Crystal record: AgCu2Sn4 (R-3m)

This crystal was derived from AuCu2Sn4 (R-3m) by replacing Au by Ag.

How was it computed?
Structure relaxed by r2SCAN in the program VASP. Relaxed separately: PBEsol (VASP) and the machine-learned potential PET-OMat-S.

Computing times, on virtual CPUs of a shared Intel Xeon server
Method | k-points | One run
r2SCAN (VASP) | 9×9×9 | not given
r2SCAN (GPAW) | 9×9×9 | 56 min on 8 CPUs
PBEsol (VASP) | 9×9×9 | not given
PET-OMat-S | n/a | under 1 s on 1 CPU
One run is the wall time to compute the 7-atom cell from scratch, at fixed geometry with those k-points, plus any analysis of its bands, orbitals and charges, which differs between methods.

The density of states is a broadened average over interpolated bands, and can be 20% or more from the value at the Fermi level itself.

What does the calculation predict?
Property | Method and value
Formation energy (eV/atom) | r2SCAN gives 0.067, PBEsol gives −0.026, PET-OMat-S gives 0.000
Volume per atom (Å³) | r2SCAN gives 21.36, PBEsol gives 20.88, PET-OMat-S gives 22.06
Bulk modulus (GPa) | PET-OMat-S gives 60
Density of states at E_F (states/eV per atom) | r2SCAN gives 0.38, PBEsol gives 0.40

It has no band gap in r2SCAN.

What is known of its stability?
At 0 K, PET-OMat-S finds no imaginary vibration in a supercell of 28 atoms. In r2SCAN it is unstable against its elements.

Where are the atoms?
The crystal is trigonal, R-3m (No. 166, hexagonal axes), with a = 4.367 Å, c = 27.159 Å. Its sites are Cu 6c (0, 0, 0.0986); Sn 6c (0, 0, 0.2015), 6c (0, 0, 0.3873); Ag 3a (0, 0, 0).